Relaxed structures: Sr2InSn

One point defect at a time was put into Sr2InSn: Sr vacancy; Sn vacancy; In-on-Sn antisite. The perfect cell has 32 atoms. Its lattice was held, and the atoms relaxed.

Sr2InSn (Fm-3m), relaxed in PBEsol:
{"group": "Fm-3m", "cell": {"a": 7.985}, "sites": [["In", "4a", 0, 0, 0], ["Sn", "4b", 0, 0, 0.5], ["Sr", "8c", 0.25, 0.25, 0.25]]}

A neutral Sr vacancy in Sr2InSn (Fm-3m), 32-atom cell, relaxed in r2SCAN:
{"group": "F-43m", "cell": {"a": 16.199}, "sites": [["In", "16e", 0.0745, 0.0745, 0.0745], ["In", "16e", 0.1275, 0.1275, 0.6275], ["Sn", "16e", 0.1155, 0.1155, 0.8845], ["Sn", "16e", 0.1259, 0.1259, 0.3741], ["Sr", "4b", 0, 0, 0.5], ["Sr", "4c", 0.25, 0.25, 0.25], ["Sr", "4d", 0.25, 0.25, 0.75], ["Sr", "24f", 0, 0, 0.2595], ["Sr", "24g", 0.0035, 0.25, 0.25]]}

A neutral Sr vacancy in Sr2InSn (Fm-3m), 32-atom cell, relaxed in PBEsol:
{"group": "F-43m", "cell": {"a": 15.969}, "sites": [["In", "16e", 0.0777, 0.0777, 0.0777], ["In", "16e", 0.127, 0.127, 0.627], ["Sn", "16e", 0.1154, 0.1154, 0.8846], ["Sn", "16e", 0.125, 0.125, 0.375], ["Sr", "4b", 0, 0, 0.5], ["Sr", "4c", 0.25, 0.25, 0.25], ["Sr", "4d", 0.25, 0.25, 0.75], ["Sr", "24f", 0, 0, 0.2589], ["Sr", "24g", 0.0036, 0.25, 0.25]]}

A neutral Sn vacancy in Sr2InSn (Fm-3m), 32-atom cell, relaxed in r2SCAN:
{"group": "Fm-3m", "cell": {"a": 16.199}, "sites": [["In", "8c", 0.25, 0.25, 0.25], ["In", "24e", 0, 0, 0.2529], ["Sn", "4a", 0, 0, 0], ["Sn", "24d", 0, 0.25, 0.25], ["Sr", "32f", 0.1247, 0.1247, 0.1247], ["Sr", "32f", 0.125, 0.125, 0.375]]}

A neutral Sn vacancy in Sr2InSn (Fm-3m), 32-atom cell, relaxed in PBEsol:
{"group": "Fm-3m", "cell": {"a": 15.969}, "sites": [["In", "8c", 0.25, 0.25, 0.25], ["In", "24e", 0, 0, 0.2511], ["Sn", "4a", 0, 0, 0], ["Sn", "24d", 0, 0.25, 0.25], ["Sr", "32f", 0.1244, 0.1244, 0.3756], ["Sr", "32f", 0.125, 0.125, 0.125]]}

A neutral In-on-Sn antisite in Sr2InSn (Fm-3m), 32-atom cell, relaxed in r2SCAN:
{"group": "Fm-3m", "cell": {"a": 16.199}, "sites": [["In", "4b", 0, 0, 0.5], ["In", "8c", 0.25, 0.25, 0.25], ["In", "24e", 0, 0, 0.2538], ["Sn", "4a", 0, 0, 0], ["Sn", "24d", 0, 0.25, 0.25], ["Sr", "32f", 0.1244, 0.1244, 0.1244], ["Sr", "32f", 0.1259, 0.1259, 0.3741]]}

A neutral In-on-Sn antisite in Sr2InSn (Fm-3m), 32-atom cell, relaxed in PBEsol:
{"group": "Fm-3m", "cell": {"a": 15.969}, "sites": [["In", "4b", 0, 0, 0.5], ["In", "8c", 0.25, 0.25, 0.25], ["In", "24e", 0, 0, 0.2531], ["Sn", "4a", 0, 0, 0], ["Sn", "24d", 0, 0.25, 0.25], ["Sr", "32f", 0.1245, 0.1245, 0.1245], ["Sr", "32f", 0.1257, 0.1257, 0.3743]]}
